Relaxed structures: MnS

Hydrostatic pressure was applied to MnS. The atoms and the lattice relaxed at each pressure.

MnS (P63/mmc), spin-polarized, relaxed in PBEsol (Quantum ESPRESSO) (doubtful):
{"group": "P6_3/mmc", "cell": {"a": 3.335, "c": 5.723}, "sites": [["Mn", "2a", 0, 0, 0], ["S", "2c", "1/3", "2/3", 0.25]]}

MnS (P63/mmc), at 2.5 GPa, spin-polarized, relaxed in PBEsol (Quantum ESPRESSO):
{"group": "P6_3/mmc", "cell": {"a": 3.262, "c": 5.623}, "sites": [["Mn", "2a", 0, 0, 0], ["S", "2c", "1/3", "2/3", 0.25]]}

MnS (P63/mmc), at 5 GPa, spin-polarized, relaxed in PBEsol (Quantum ESPRESSO):
{"group": "P6_3/mmc", "cell": {"a": 3.224, "c": 5.565}, "sites": [["Mn", "2a", 0, 0, 0], ["S", "2c", "1/3", "2/3", 0.25]]}

MnS (P63/mmc), at 7.5 GPa, spin-polarized, relaxed in PBEsol (Quantum ESPRESSO):
{"group": "P6_3/mmc", "cell": {"a": 3.198, "c": 5.524}, "sites": [["Mn", "2a", 0, 0, 0], ["S", "2c", "1/3", "2/3", 0.25]]}

MnS (P63/mmc), at 10 GPa, spin-polarized, relaxed in PBEsol (Quantum ESPRESSO) (doubtful):
{"group": "P6_3/mmc", "cell": {"a": 3.177, "c": 5.493}, "sites": [["Mn", "2a", 0, 0, 0], ["S", "2c", "1/3", "2/3", 0.25]]}
